Relaxed structures: Al5GaP2As3Sb

The amount of Zn in Al5GaP2As3Sb was varied, by putting it in place of one Al atom (next to 1 As, 1 P and 2 Sb) in cells of 36, 24 and 12 atoms. In each cell the atoms and the lattice relaxed.

Zn substituting for Al (next to 1 As, 1 P and 2 Sb) in Al5GaP2As3Sb (Cm), 6.67% Zn, relaxed in r2SCAN (VASP):
36
Lattice="7.4902 5.924 0.0083 -7.4902 5.924 -0.0083 -2.6305 0 9.2886" pbc="T T T"
Sb 3.228 3.949 0.921
Sb -4.258 5.838 0.941
Sb 3.233 7.985 0.949
As -0.214 1.968 1.416
As -0.214 5.931 1.416
As -0.235 9.873 1.418
Al 0.948 3.949 2.229
Al -6.533 5.916 2.23
Al 0.957 7.907 2.238
Al -2.308 1.983 2.658
Al -2.308 5.916 2.658
Al -2.324 9.873 2.66
As -2.567 3.949 4.079
As 4.889 5.931 4.068
As -2.601 7.892 4.059
P 1.382 3.949 4.576
P -6.12 5.911 4.576
P 1.371 7.912 4.584
Al -4.822 3.949 5.141
Al 2.638 5.935 5.129
Al -4.852 7.888 5.12
Ga -0.746 3.949 5.735
Ga -8.265 5.895 5.709
Ga -0.775 7.927 5.717
P -0.951 1.956 7.06
P -0.951 5.942 7.06
P -0.989 9.873 7.06
As -4.368 3.949 7.54
As 3.099 5.935 7.548
As -4.391 7.887 7.54
Al -3.076 1.989 8.209
Al -3.076 5.91 8.209
Al -3.092 9.873 8.208
Zn -6.614 3.949 8.437
Al -6.624 7.839 8.549
Al 0.866 5.983 8.557

Zn substituting for Al (next to 1 As, 1 P and 2 Sb) in Al5GaP2As3Sb (Cm), 6.67% Zn, relaxed in PBEsol (VASP):
36
Lattice="7.4818 5.9145 0.0089 -7.4818 5.9145 -0.0089 -2.6268 0 9.2848" pbc="T T T"
Sb 3.216 3.943 0.924
Sb -4.258 5.805 0.937
Sb 3.224 7.996 0.946
As -0.208 1.963 1.406
As -0.208 5.923 1.406
As -0.236 9.857 1.411
Al 0.943 3.943 2.24
Al -6.526 5.904 2.237
Al 0.956 7.896 2.246
Al -2.304 1.979 2.648
Al -2.304 5.907 2.648
Al -2.325 9.857 2.656
As -2.558 3.943 4.079
As 4.884 5.923 4.07
As -2.598 7.877 4.061
P 1.372 3.943 4.584
P -6.121 5.901 4.582
P 1.361 7.9 4.591
Al -4.817 3.943 5.132
Al 2.63 5.926 5.125
Al -4.852 7.875 5.116
Ga -0.745 3.943 5.738
Ga -8.258 5.888 5.709
Ga -0.776 7.913 5.718
P -0.943 1.953 7.053
P -0.943 5.933 7.053
P -0.98 9.857 7.056
As -4.365 3.943 7.535
As 3.098 5.926 7.545
As -4.384 7.874 7.536
Al -3.063 1.985 8.2
Al -3.063 5.901 8.2
Al -3.081 9.857 8.203
Zn -6.602 3.943 8.42
Al 0.866 5.98 8.565
Al -6.616 7.82 8.556

Zn substituting for Al (next to 1 As, 1 P and 2 Sb) in Al5GaP2As3Sb (Cm), 10% Zn, relaxed in r2SCAN (VASP):
24
Lattice="7.4923 1.9619 0.0042 -0.0084 7.8795 -0.0111 -2.6294 -3.9501 9.2941" pbc="T T T"
Sb 3.226 3.889 0.93
Sb 3.226 7.925 0.934
As -0.227 1.965 1.405
As -0.231 5.906 1.407
Al 0.952 -0.003 2.236
Al 0.948 3.939 2.23
Al 5.178 3.922 2.658
Al 5.169 7.866 2.666
As 4.898 1.964 4.081
As 4.897 5.892 4.064
P 1.373 -0.013 4.581
P 1.365 3.935 4.577
Al 2.636 1.964 5.128
Al 2.65 5.9 5.134
Ga -0.761 -0.021 5.73
Ga -0.771 3.951 5.726
P -0.97 -1.967 7.066
P -0.959 1.964 7.061
As 3.101 1.956 7.545
As 3.106 5.891 7.535
Al 4.412 -0.028 8.198
Al 4.403 3.941 8.209
Zn 0.884 -1.997 8.467
Al 0.866 1.957 8.55

Zn substituting for Al (next to 1 As, 1 P and 2 Sb) in Al5GaP2As3Sb (Cm), 10% Zn, relaxed in PBEsol (VASP):
24
Lattice="7.4816 1.9573 0.0038 -0.0104 7.8685 -0.012 -2.625 -3.945 9.2872" pbc="T T T"
Sb 3.213 3.868 0.926
Sb 3.214 7.931 0.928
As -0.226 1.961 1.394
As -0.228 5.897 1.395
Al 0.95 -0.002 2.243
Al 0.943 3.932 2.237
Al 5.168 3.913 2.649
Al 5.161 7.854 2.656
As 4.893 1.959 4.082
As 4.891 5.881 4.062
P 1.363 -0.015 4.586
P 1.354 3.928 4.581
Al 2.627 1.959 5.122
Al 2.642 5.89 5.125
Ga -0.761 -0.022 5.73
Ga -0.772 3.946 5.724
P -0.957 -1.965 7.062
P -0.952 1.962 7.05
As 3.098 1.951 7.539
As 3.095 5.881 7.529
Al 4.413 -0.031 8.186
Al 4.405 3.933 8.195
Zn 0.886 -1.992 8.46
Al 0.864 1.955 8.556

Zn substituting for Al (next to 1 As, 1 P and 2 Sb) in Al5GaP2As3Sb (Cm), 20% Zn, relaxed in r2SCAN (VASP):
12
Lattice="0 -3.894 0 7.535 1.947 -0.0013 -2.6581 0 9.3107" pbc="T T T"
Sb 3.243 0 0.963
As -0.225 -1.947 1.408
Al 0.958 0 2.265
Al 5.224 0 2.668
As 4.914 -1.947 4.087
P 1.362 0 4.606
Al 2.657 -1.947 5.161
Ga -0.776 0 5.752
P -0.993 -1.947 7.083
As 3.116 -1.947 7.561
Al 4.429 0 8.206
Zn 0.884 -1.947 8.444

Zn substituting for Al (next to 1 As, 1 P and 2 Sb) in Al5GaP2As3Sb (Cm), 20% Zn, relaxed in PBEsol (VASP):
12
Lattice="0 -3.8896 0 7.524 1.9448 -0.0015 -2.6545 0 9.2919" pbc="T T T"
Sb 3.236 0 0.951
As -0.218 -1.945 1.394
Al 0.961 0 2.266
Al 5.219 0 2.653
As 4.907 -1.945 4.081
P 1.352 0 4.605
Al 2.648 -1.945 5.147
Ga -0.776 0 5.744
P -0.982 -1.945 7.071
As 3.101 -1.945 7.551
Al 4.427 0 8.183
Zn 0.88 -1.945 8.439
